Relaxed structures: Ga3AlSb4

Films of Ga3AlSb4 with (11-20) faces were cut to different thicknesses. Each has the bulk's composition, and bare surfaces. The in-plane lattice was held at the bulk's, and all atoms relaxed.

The (11-20) surface of Ga3AlSb4 (P3m1), 4.3 Å film, relaxed in PBEsol (GPAW):
16
Lattice="14.2136 0 0 0 7.475 0 0 0 15.1592" pbc="T T F"
Sb 1.021 3.818 6.229
Sb 8.132 3.854 6.236
Sb 4.585 6.133 6.197
Sb 11.685 6.11 6.225
Al 3.419 4.037 7.289
Ga 10.522 4.005 7.281
Ga 14.079 5.939 7.258
Ga 6.967 5.971 7.261
Al 3.419 0.3 7.87
Ga 10.522 0.268 7.878
Ga 6.967 2.234 7.899
Ga 14.079 2.201 7.901
Sb 1.021 0.081 8.93
Sb 8.132 0.116 8.923
Sb 11.685 2.372 8.934
Sb 4.585 2.396 8.963

The (11-20) surface of Ga3AlSb4 (P3m1), 6.5 Å film, relaxed in PBEsol (GPAW):
24
Lattice="14.2136 0 0 0 7.475 0 0 0 17.3185" pbc="T T F"
Sb 4.484 6.391 6.241
Sb 0.905 3.575 6.261
Sb 8.032 3.577 6.267
Sb 11.574 6.393 6.266
Al 3.377 4.133 6.992
Ga 10.497 4.115 6.974
Ga 6.937 5.848 6.971
Ga 14.038 5.85 6.968
Sb 1.013 0.056 8.659
Sb 8.116 0.062 8.659
Sb 4.575 2.422 8.659
Sb 11.679 2.428 8.659
Ga 0.157 2.65 8.659
Ga 7.266 2.662 8.659
Al 3.718 7.294 8.659
Ga 10.808 7.312 8.659
Al 3.377 4.133 10.326
Ga 10.497 4.115 10.345
Ga 6.937 5.848 10.348
Ga 14.038 5.85 10.351
Sb 0.905 3.575 11.058
Sb 8.032 3.577 11.051
Sb 4.484 6.391 11.077
Sb 11.574 6.393 11.053

The (11-20) surface of Ga3AlSb4 (P3m1), 8.6 Å film, relaxed in PBEsol (GPAW):
32
Lattice="14.2136 0 0 0 7.475 0 0 0 19.4777" pbc="T T F"
Sb 4.475 6.346 6.199
Sb 0.9 3.616 6.263
Sb 8.02 3.623 6.27
Sb 11.564 6.344 6.26
Ga 10.453 4.129 7.073
Al 3.334 4.165 7.097
Ga 6.892 5.842 7.052
Ga 13.994 5.832 7.061
Al 3.67 7.38 8.524
Ga 0.101 2.567 8.572
Ga 7.207 2.574 8.57
Ga 10.755 7.393 8.564
Sb 0.982 0.037 8.686
Sb 8.083 0.043 8.69
Sb 4.537 2.447 8.707
Sb 11.642 2.445 8.701
Sb 0.982 3.774 10.792
Sb 8.083 3.781 10.787
Sb 4.537 6.184 10.77
Sb 11.642 6.183 10.777
Ga 10.755 3.655 10.914
Ga 0.101 6.304 10.906
Ga 7.207 6.312 10.908
Al 3.67 3.642 10.954
Al 3.334 0.427 12.381
Ga 10.453 0.391 12.405
Ga 6.892 2.104 12.426
Ga 13.994 2.095 12.417
Sb 11.564 2.606 13.218
Sb 0.9 7.354 13.215
Sb 8.02 7.361 13.208
Sb 4.475 2.609 13.279

The (11-20) surface of Ga3AlSb4 (P3m1), 10.8 Å film, relaxed in PBEsol (GPAW):
40
Lattice="14.2136 0 0 0 7.475 0 0 0 21.6369" pbc="T T F"
Sb 4.454 6.367 6.235
Sb 0.872 3.605 6.282
Sb 7.999 3.61 6.288
Sb 11.542 6.362 6.286
Ga 6.874 5.835 7.044
Ga 10.434 4.136 7.057
Al 3.313 4.168 7.069
Ga 13.974 5.829 7.054
Sb 4.531 2.437 8.641
Ga 0.076 2.569 8.597
Ga 7.196 2.576 8.596
Al 3.648 7.382 8.568
Ga 10.736 7.391 8.598
Sb 0.966 0.047 8.657
Sb 8.07 0.049 8.662
Sb 11.626 2.438 8.662
Sb 0.954 3.736 10.818
Al 3.641 3.7 10.818
Sb 8.07 3.74 10.818
Ga 10.738 3.719 10.818
Ga 0.073 6.245 10.818
Sb 4.514 6.223 10.818
Ga 7.181 6.243 10.818
Sb 11.618 6.227 10.818
Sb 0.966 0.047 12.98
Sb 8.07 0.049 12.975
Sb 4.531 2.437 12.996
Sb 11.626 2.438 12.975
Ga 0.076 2.569 13.04
Ga 7.196 2.576 13.041
Ga 10.736 7.391 13.039
Al 3.648 7.382 13.069
Ga 10.434 4.136 14.58
Al 3.313 4.168 14.568
Ga 6.874 5.835 14.593
Ga 13.974 5.829 14.583
Sb 7.999 3.61 15.349
Sb 0.872 3.605 15.355
Sb 4.454 6.367 15.402
Sb 11.542 6.362 15.351
